Relaxed structures from a DFT study of Ge on Te's site in MoTe2 (P63/mmc)

They can include metastable forms and reference structures, such as a clean host or a free molecule. Learned potentials proposed many of the starting structures, and made any amorphous part.

A periodic cell (GeMo18Te35, charge -1, net moment 1 μB), relaxed in HSE06:
54
Lattice="10.6266 0 0 5.3133 9.2029 0 0 0 14.1809" pbc="T T T"
Te 1.774 1.021 1.774
Te 5.317 1.023 1.779
Te 8.855 1.022 1.775
Te 3.543 4.09 1.782
Te 7.085 4.088 1.78
Te 10.628 4.092 1.773
Te 5.313 7.158 1.78
Te 8.855 7.157 1.78
Te 12.399 7.157 1.779
Mo 10.626 2.042 3.542
Mo 3.54 2.037 3.554
Mo 7.085 2.038 3.555
Mo 5.311 5.109 3.554
Mo 8.855 5.104 3.553
Mo 12.391 5.108 3.554
Mo 7.079 8.18 3.553
Mo 10.626 8.176 3.552
Mo 14.165 8.179 3.554
Te 1.763 1.028 5.33
Te 5.316 1.02 5.327
Te 8.87 1.028 5.332
Te 3.542 4.087 5.324
Te 7.087 4.088 5.325
Te 10.628 4.078 5.331
Te 5.313 7.159 5.326
Te 8.857 7.156 5.323
Te 12.398 7.157 5.326
Te 3.518 2.042 8.813
Te 7.111 2.043 8.813
Te 5.313 5.112 8.824
Te 8.864 5.091 8.814
Te 12.384 5.089 8.816
Te 7.072 8.196 8.815
Te 10.625 8.177 8.835
Te 14.181 8.2 8.812
Ge 10.626 2.043 9.109
Mo 1.793 1.013 10.606
Mo 5.319 1.049 10.582
Mo 8.85 1.016 10.604
Mo 3.544 4.088 10.582
Mo 7.093 4.09 10.584
Mo 10.624 4.115 10.607
Mo 8.839 7.146 10.585
Mo 5.314 7.166 10.584
Mo 12.425 7.151 10.584
Te 10.629 2.045 12.35
Te 5.312 5.109 12.35
Te 10.626 8.178 12.331
Te 3.553 2.05 12.365
Te 7.078 2.048 12.367
Te 8.842 5.115 12.369
Te 12.408 5.115 12.363
Te 7.083 8.165 12.366
Te 14.17 8.168 12.369

A periodic cell (GeMo18Te35, charge -2), relaxed in HSE06:
54
Lattice="10.6266 0 0 5.3133 9.2029 0 0 0 14.1809" pbc="T T T"
Te 1.769 1.023 1.784
Te 5.317 1.021 1.783
Te 8.863 1.025 1.783
Te 3.541 4.086 1.782
Te 7.091 4.084 1.781
Te 10.63 4.084 1.782
Te 5.315 7.162 1.781
Te 8.854 7.154 1.785
Te 12.403 7.156 1.782
Mo 5.313 5.11 3.547
Mo 3.541 2.035 3.558
Mo 7.086 2.035 3.558
Mo 10.626 2.042 3.564
Mo 8.858 5.102 3.558
Mo 12.394 5.107 3.558
Mo 7.081 8.18 3.559
Mo 10.627 8.174 3.554
Mo 14.166 8.18 3.557
Te 5.317 1.014 5.334
Te 3.549 4.089 5.327
Te 7.083 4.087 5.327
Te 10.631 4.08 5.348
Te 5.313 7.154 5.328
Te 8.86 7.156 5.329
Te 12.399 7.157 5.332
Te 1.768 1.027 5.35
Te 8.865 1.024 5.353
Te 3.497 2.041 8.848
Te 7.133 2.043 8.845
Te 5.311 5.108 8.837
Te 10.628 8.178 8.847
Te 14.193 8.216 8.848
Ge 10.618 2.036 8.924
Te 8.874 5.07 8.856
Te 12.373 5.069 8.852
Te 7.059 8.214 8.858
Mo 5.321 1.029 10.607
Mo 1.728 1.051 10.632
Mo 8.91 1.051 10.629
Mo 10.627 4.038 10.632
Mo 3.558 4.094 10.608
Mo 7.074 4.096 10.611
Mo 5.314 7.142 10.613
Mo 8.858 7.156 10.608
Mo 12.407 7.158 10.608
Te 3.541 2.041 12.37
Te 7.088 2.044 12.374
Te 10.628 2.043 12.431
Te 5.309 5.104 12.39
Te 8.85 5.104 12.373
Te 12.399 5.106 12.369
Te 7.078 8.179 12.37
Te 10.629 8.178 12.367
Te 14.172 8.178 12.376

A periodic cell (GeMo18Te35, charge +2), relaxed in HSE06:
54
Lattice="10.6266 0 0 5.3133 9.2029 0 0 0 14.1809" pbc="T T T"
Te 8.851 1.02 1.847
Te 10.627 4.096 1.848
Te 1.778 1.02 1.85
Te 5.313 1.025 1.856
Te 3.542 4.088 1.862
Te 7.081 4.088 1.859
Te 5.311 7.154 1.858
Te 8.855 7.158 1.859
Te 12.399 7.157 1.857
Mo 3.537 2.036 3.638
Mo 7.085 2.035 3.632
Mo 10.623 2.042 3.609
Mo 5.309 5.105 3.64
Mo 8.855 5.1 3.63
Mo 12.389 5.105 3.636
Mo 7.074 8.179 3.631
Mo 10.626 8.179 3.63
Mo 14.165 8.18 3.631
Te 1.752 1.033 5.388
Te 5.32 1.022 5.393
Te 8.876 1.031 5.387
Te 3.54 4.086 5.396
Te 7.093 4.084 5.391
Te 10.628 4.066 5.391
Te 5.315 7.162 5.39
Te 8.857 7.156 5.379
Te 12.403 7.159 5.39
Te 8.847 5.119 8.68
Te 7.085 8.165 8.672
Te 10.61 8.171 8.746
Te 3.493 2.006 8.767
Te 7.141 2.067 8.786
Te 5.329 5.124 8.783
Te 12.345 5.09 8.764
Te 14.212 8.203 8.774
Ge 10.664 2.07 8.929
Mo 1.683 0.928 10.514
Mo 5.322 1.028 10.503
Mo 8.955 1.056 10.534
Mo 3.521 4.081 10.506
Mo 7.178 4.139 10.517
Mo 10.517 4.065 10.518
Mo 8.829 7.145 10.515
Mo 5.398 7.228 10.518
Mo 12.405 7.164 10.505
Te 3.507 2.017 12.263
Te 10.63 2.042 12.349
Te 7.107 2.053 12.269
Te 5.33 5.124 12.257
Te 12.36 5.096 12.271
Te 10.623 8.179 12.282
Te 14.181 8.182 12.28
Te 8.848 5.128 12.365
Te 7.096 8.166 12.367

A periodic cell (GeMo18Te35, charge +1, net moment 1 μB), relaxed in DD-RSH-CAM:
54
Lattice="10.6266 0 0 5.3133 9.2029 0 0 0 14.1809" pbc="T T T"
Te 1.775 1.019 1.79
Te 5.316 1.019 1.793
Te 8.856 1.02 1.792
Te 3.546 4.09 1.796
Te 7.084 4.09 1.796
Te 10.628 4.09 1.79
Te 5.316 7.155 1.794
Te 8.859 7.157 1.797
Te 12.399 7.158 1.795
Mo 3.539 2.037 3.57
Mo 7.08 2.04 3.571
Mo 10.625 2.041 3.56
Mo 5.31 5.109 3.573
Mo 8.853 5.105 3.572
Mo 12.391 5.108 3.569
Mo 7.078 8.176 3.572
Mo 10.625 8.177 3.573
Mo 14.167 8.175 3.571
Te 1.768 1.028 5.336
Te 5.314 1.023 5.34
Te 8.863 1.027 5.334
Te 3.543 4.091 5.337
Te 7.086 4.091 5.34
Te 10.629 4.086 5.338
Te 5.315 7.159 5.342
Te 8.858 7.16 5.338
Te 12.399 7.159 5.34
Te 3.527 2.046 8.73
Te 7.097 2.038 8.734
Te 8.856 5.101 8.73
Te 12.397 5.096 8.728
Te 7.076 8.187 8.73
Te 14.173 8.193 8.732
Te 5.312 5.11 8.907
Te 10.62 8.172 8.892
Ge 10.627 2.042 9.469
Mo 5.313 1.152 10.547
Mo 12.514 7.091 10.548
Mo 1.971 0.917 10.583
Mo 8.683 0.924 10.582
Mo 3.429 4.023 10.564
Mo 7.206 4.02 10.559
Mo 10.638 4.317 10.58
Mo 8.733 7.088 10.552
Mo 5.315 7.3 10.558
Te 10.634 2.05 12.182
Te 5.313 5.111 12.228
Te 10.62 8.172 12.218
Te 3.573 2.05 12.412
Te 7.055 2.042 12.405
Te 8.837 5.138 12.404
Te 12.421 5.135 12.412
Te 7.099 8.149 12.406
Te 14.152 8.154 12.404

A periodic cell (GeMo18Te35), relaxed in DD-RSH-CAM:
54
Lattice="10.6266 0 0 5.3133 9.2029 0 0 0 14.1809" pbc="T T T"
Te 1.776 1.02 1.756
Te 5.315 1.021 1.761
Te 8.855 1.021 1.758
Te 3.546 4.091 1.767
Te 7.082 4.092 1.765
Te 10.628 4.093 1.756
Te 5.314 7.154 1.764
Te 8.859 7.158 1.765
Te 12.397 7.159 1.762
Mo 3.539 2.038 3.539
Mo 7.083 2.039 3.538
Mo 10.626 2.042 3.524
Mo 5.31 5.108 3.544
Mo 8.855 5.104 3.539
Mo 12.392 5.108 3.539
Mo 7.079 8.178 3.538
Mo 10.625 8.178 3.538
Mo 14.166 8.177 3.538
Te 1.763 1.027 5.309
Te 5.315 1.02 5.312
Te 8.868 1.028 5.308
Te 3.541 4.088 5.314
Te 7.087 4.087 5.315
Te 10.628 4.079 5.312
Te 5.314 7.159 5.315
Te 8.859 7.158 5.31
Te 12.398 7.158 5.312
Te 3.53 2.044 8.76
Te 7.097 2.036 8.759
Te 8.854 5.103 8.752
Te 12.394 5.101 8.758
Te 7.079 8.184 8.751
Te 14.169 8.194 8.756
Te 5.321 5.117 8.937
Te 10.618 8.173 8.934
Ge 10.633 2.048 9.502
Mo 1.97 0.903 10.614
Mo 8.673 0.915 10.611
Mo 5.315 1.172 10.587
Mo 3.428 4.023 10.589
Mo 7.22 4.012 10.592
Mo 10.625 4.323 10.614
Mo 8.721 7.079 10.589
Mo 12.53 7.083 10.587
Mo 5.315 7.317 10.591
Te 10.63 2.046 12.206
Te 5.318 5.114 12.246
Te 10.62 8.172 12.238
Te 7.062 2.041 12.441
Te 3.568 2.051 12.438
Te 8.835 5.134 12.443
Te 12.42 5.13 12.438
Te 7.096 8.148 12.444
Te 14.155 8.158 12.44

A periodic cell (GeMo18Te35, charge -1, net moment 1 μB), relaxed in DD-RSH-CAM:
54
Lattice="10.6266 0 0 5.3133 9.2029 0 0 0 14.1809" pbc="T T T"
Te 1.775 1.021 1.77
Te 5.317 1.023 1.775
Te 8.856 1.022 1.771
Te 3.543 4.09 1.778
Te 7.085 4.088 1.776
Te 10.628 4.092 1.769
Te 5.313 7.158 1.776
Te 8.855 7.157 1.776
Te 12.4 7.157 1.774
Mo 10.626 2.042 3.542
Mo 3.54 2.037 3.554
Mo 7.085 2.038 3.555
Mo 5.311 5.109 3.554
Mo 8.855 5.104 3.553
Mo 12.391 5.108 3.554
Mo 7.079 8.18 3.553
Mo 10.626 8.176 3.552
Mo 14.165 8.179 3.554
Te 1.763 1.028 5.334
Te 5.316 1.02 5.331
Te 8.87 1.029 5.336
Te 3.542 4.088 5.328
Te 7.087 4.088 5.33
Te 10.628 4.078 5.335
Te 5.313 7.159 5.33
Te 8.857 7.157 5.327
Te 12.399 7.157 5.33
Te 3.517 2.042 8.809
Te 7.111 2.043 8.809
Te 5.313 5.112 8.82
Te 8.863 5.09 8.81
Te 12.384 5.088 8.812
Te 7.071 8.196 8.811
Te 10.625 8.177 8.831
Te 14.181 8.2 8.808
Ge 10.626 2.043 9.105
Mo 1.793 1.013 10.606
Mo 5.319 1.049 10.583
Mo 8.85 1.016 10.604
Mo 3.544 4.088 10.582
Mo 7.093 4.09 10.584
Mo 10.624 4.115 10.607
Mo 8.839 7.146 10.586
Mo 5.315 7.166 10.584
Mo 12.425 7.151 10.584
Te 10.626 8.177 12.335
Te 3.553 2.05 12.369
Te 7.078 2.048 12.371
Te 10.629 2.045 12.354
Te 5.312 5.109 12.354
Te 8.842 5.115 12.373
Te 12.408 5.115 12.367
Te 7.083 8.165 12.37
Te 14.17 8.168 12.373

A periodic cell (GeMo18Te35, charge -2), relaxed in DD-RSH-CAM:
54
Lattice="10.6266 0 0 5.3133 9.2029 0 0 0 14.1809" pbc="T T T"
Te 1.769 1.023 1.78
Te 5.317 1.022 1.779
Te 8.863 1.025 1.779
Te 3.542 4.086 1.778
Te 7.091 4.084 1.777
Te 10.63 4.085 1.778
Te 5.315 7.162 1.777
Te 8.854 7.154 1.781
Te 12.403 7.156 1.778
Mo 5.313 5.109 3.547
Mo 3.541 2.035 3.558
Mo 7.086 2.034 3.558
Mo 10.626 2.042 3.564
Mo 8.858 5.102 3.558
Mo 12.394 5.106 3.558
Mo 7.081 8.18 3.559
Mo 10.627 8.174 3.554
Mo 14.166 8.18 3.557
Te 5.317 1.015 5.338
Te 3.549 4.089 5.331
Te 7.083 4.088 5.331
Te 5.313 7.154 5.332
Te 8.86 7.156 5.333
Te 12.399 7.158 5.336
Te 1.768 1.027 5.354
Te 8.865 1.025 5.357
Te 10.631 4.08 5.352
Te 3.497 2.04 8.844
Te 7.132 2.043 8.841
Te 5.31 5.108 8.833
Te 12.373 5.069 8.848
Te 10.628 8.178 8.843
Te 14.192 8.215 8.844
Ge 10.617 2.036 8.92
Te 8.874 5.069 8.852
Te 7.058 8.214 8.854
Mo 5.321 1.03 10.607
Mo 1.729 1.051 10.632
Mo 8.91 1.051 10.63
Mo 10.627 4.038 10.632
Mo 3.558 4.094 10.608
Mo 7.074 4.096 10.611
Mo 5.314 7.142 10.613
Mo 8.858 7.156 10.608
Mo 12.407 7.158 10.608
Te 3.541 2.041 12.374
Te 7.087 2.044 12.378
Te 10.628 2.043 12.435
Te 5.309 5.104 12.394
Te 8.85 5.104 12.377
Te 12.398 5.106 12.373
Te 7.078 8.178 12.374
Te 10.628 8.178 12.371
Te 14.172 8.178 12.38

A periodic cell (GeMo18Te35, charge +2), relaxed in DD-RSH-CAM:
54
Lattice="10.6266 0 0 5.3133 9.2029 0 0 0 14.1809" pbc="T T T"
Te 1.778 1.021 1.827
Te 5.313 1.025 1.832
Te 8.852 1.021 1.823
Te 3.54 4.089 1.839
Te 7.081 4.087 1.836
Te 10.628 4.095 1.826
Te 5.31 7.156 1.835
Te 8.855 7.158 1.839
Te 12.4 7.158 1.834
Mo 3.536 2.035 3.619
Mo 7.086 2.034 3.615
Mo 10.624 2.041 3.593
Mo 5.308 5.106 3.62
Mo 8.856 5.099 3.613
Mo 12.388 5.105 3.618
Mo 7.073 8.18 3.614
Mo 10.627 8.178 3.612
Mo 14.165 8.184 3.615
Te 1.754 1.033 5.377
Te 5.32 1.022 5.377
Te 8.877 1.033 5.379
Te 3.541 4.087 5.379
Te 7.093 4.084 5.375
Te 10.629 4.065 5.38
Te 5.314 7.162 5.375
Te 8.858 7.156 5.365
Te 12.403 7.16 5.375
Te 8.853 5.112 8.699
Te 7.082 8.174 8.694
Te 3.488 2.008 8.783
Te 7.14 2.067 8.802
Te 5.325 5.121 8.796
Te 12.342 5.083 8.781
Te 10.612 8.171 8.761
Te 14.212 8.207 8.794
Ge 10.656 2.065 8.9
Mo 1.673 0.941 10.535
Mo 5.319 1.025 10.523
Mo 8.974 1.075 10.549
Mo 10.519 4.048 10.539
Mo 3.519 4.079 10.524
Mo 7.174 4.141 10.536
Mo 8.829 7.144 10.531
Mo 5.397 7.22 10.537
Mo 12.402 7.163 10.526
Te 3.508 2.019 12.287
Te 7.108 2.052 12.289
Te 5.326 5.12 12.283
Te 12.362 5.095 12.294
Te 10.624 8.178 12.305
Te 14.184 8.186 12.297
Te 10.63 2.041 12.39
Te 8.853 5.125 12.383
Te 7.096 8.168 12.384
